AlBNAs (Amm2)

The starting structure is that of BN (R3m), with 1/2 of the B replaced by Al and 1/2 of the N replaced by As in one ordered arrangement.

Method
r2SCAN+D3(BJ): meta-GGA DFT (VASP), gave the structure
HSE06+D3(BJ): hybrid DFT (VASP), at the r2SCAN+D3(BJ) geometry

Computing times, on virtual CPUs of a shared Intel Xeon server
Method | k-points | One run
r2SCAN+D3(BJ) (VASP) | 8×9×8 | 71 s on 1 CPU
r2SCAN+rVV10 (VASP) | 8×9×8 | 99 s on 1 CPU
sX-LDA (VASP) | 4×5×4 | 3.8 min on 1 CPU
HSE06+D3(BJ) (VASP) | 4×5×4 | 2.6 min on 1 CPU
RPA@r2SCAN (VASP) | n/a | 23 min on 8 CPUs
One run is the wall time to compute the 4-atom cell from scratch, at fixed geometry with those k-points, plus any analysis of its bands, orbitals and charges, which differs between methods. The RPA's time for a cell covers about twenty starts of its program, on the primitive cell and several k-meshes, which count as one run.

A mobility here is the drift mobility that phonons alone allow, with no impurities, defects or alloy disorder; a Hall mobility can be 0.6 to 2 times that. It is from the Boltzmann equation at the r2SCAN+D3(BJ) geometry, with bands fitted to a separate HSE06 run and spin–orbit coupling added. The phonons and couplings are PBEsol's, as the program for them takes no meta-GGA. The phonons are adjusted to match the speeds of sound and zone-centre vibrations of r2SCAN+D3(BJ) (VASP), and PBEsol's permittivity is lowered by a rule tuned to measured ones. In tests with r2SCAN the mobility was 0.7 to 1.2 times the highest measured one for the purest crystals (Si, Ge, GaAs and InP). Across 33 crystals this ratio was typically 1.3, as it was with PBEsol, and between 0.8 and 5 in four cases out of five. A change of under about 10% can be numerical.

Structure
data_AlBNAs
_symmetry_space_group_name_H-M 'Amm2'
_symmetry_Int_Tables_number 38
_cell_length_a 3.286
_cell_length_b 3.967
_cell_length_c 9.86
_cell_angle_alpha 90
_cell_angle_beta 90
_cell_angle_gamma 90
loop_
_atom_site_label
_atom_site_fract_x
_atom_site_fract_y
_atom_site_fract_z
B1 0 0 0.895
N1 0 0 0.7547
Al1 0.5 0 0.6652
As1 0.5 0 0.0149

Stability
At 0 K, r2SCAN+D3(BJ) finds no imaginary vibration at the zone centre, though the machine-learned potential PET-OMat-S+D3(BJ) finds almost no stiffness against one strain. The RPA's numerical error is about 5 meV per atom in a crystal with a clear gap and 15 in one without, or at times three times that, so it doesn't resolve smaller differences. In RPA@r2SCAN (VASP), at the r2SCAN+D3(BJ) geometry, this crystal's formation energy from the elements is −0.606 eV/atom.

Properties
Property | Method and value
Band gap (eV) | r2SCAN+D3(BJ) gives 1.64, HSE06+D3(BJ) gives 2.24
Formation energy (eV/atom) | r2SCAN+D3(BJ) gives −0.646
Volume per atom (Å³) | r2SCAN+D3(BJ) gives 16.06
Electron mobility at 300 K (mean over directions), in cm²/(V s) | r2SCAN+D3(BJ) gives 148

In r2SCAN+D3(BJ) the gap is indirect; the valence edge is mainly As p, B p and N p; the conduction edge is mainly B p and N p.